Relaxed structures: PdPtSi2

A uniaxial stress strained PdPtSi2 along [010]. Positive strain is tensile. Indices refer to the conventional cell of the ordered crystal (P21/m). The atoms and the rest of the lattice relaxed, so that the only stress is the imposed one.

PdPtSi2 (P21/m), -0.5% uniaxial strain along [010], relaxed in PBEsol (VASP):
{"group": "P2_1/m", "cell": {"a": 5.552, "b": 3.537, "c": 5.992, "beta": 90.12}, "sites": [["Pd", "2e", 0.0025, 0.25, 0.1887], ["Pt", "2e", 0.4976, 0.75, 0.6934], ["Si", "2e", 0.1791, 0.25, 0.5794], ["Si", "2e", 0.3233, 0.75, 0.0805]]}

PdPtSi2 (P21/m), -1% uniaxial strain along [010], relaxed in PBEsol (VASP):
{"group": "P2_1/m", "cell": {"a": 5.563, "b": 3.519, "c": 6.005, "beta": 90.12}, "sites": [["Pd", "2e", 0.0026, 0.25, 0.1887], ["Pt", "2e", 0.4976, 0.75, 0.6936], ["Si", "2e", 0.1791, 0.25, 0.5785], ["Si", "2e", 0.3231, 0.75, 0.0796]]}

PdPtSi2 (P21/m), -1.5% uniaxial strain along [010], relaxed in PBEsol (VASP):
{"group": "P2_1/m", "cell": {"a": 5.575, "b": 3.501, "c": 6.017, "beta": 90.13}, "sites": [["Pd", "2e", 0.0027, 0.25, 0.1888], ["Pt", "2e", 0.4976, 0.75, 0.6938], ["Si", "2e", 0.1792, 0.25, 0.5776], ["Si", "2e", 0.3227, 0.75, 0.0787]]}

PdPtSi2 (P21/m), -1.5% uniaxial strain along [010], other dimensions held, relaxed in PBEsol (VASP):
{"group": "P2_1/m", "cell": {"a": 5.543, "b": 3.501, "c": 5.978, "beta": 90.12}, "sites": [["Pd", "2e", 0.0036, 0.25, 0.1882], ["Pt", "2e", 0.4966, 0.75, 0.693], ["Si", "2e", 0.178, 0.25, 0.5783], ["Si", "2e", 0.3236, 0.75, 0.0793]]}
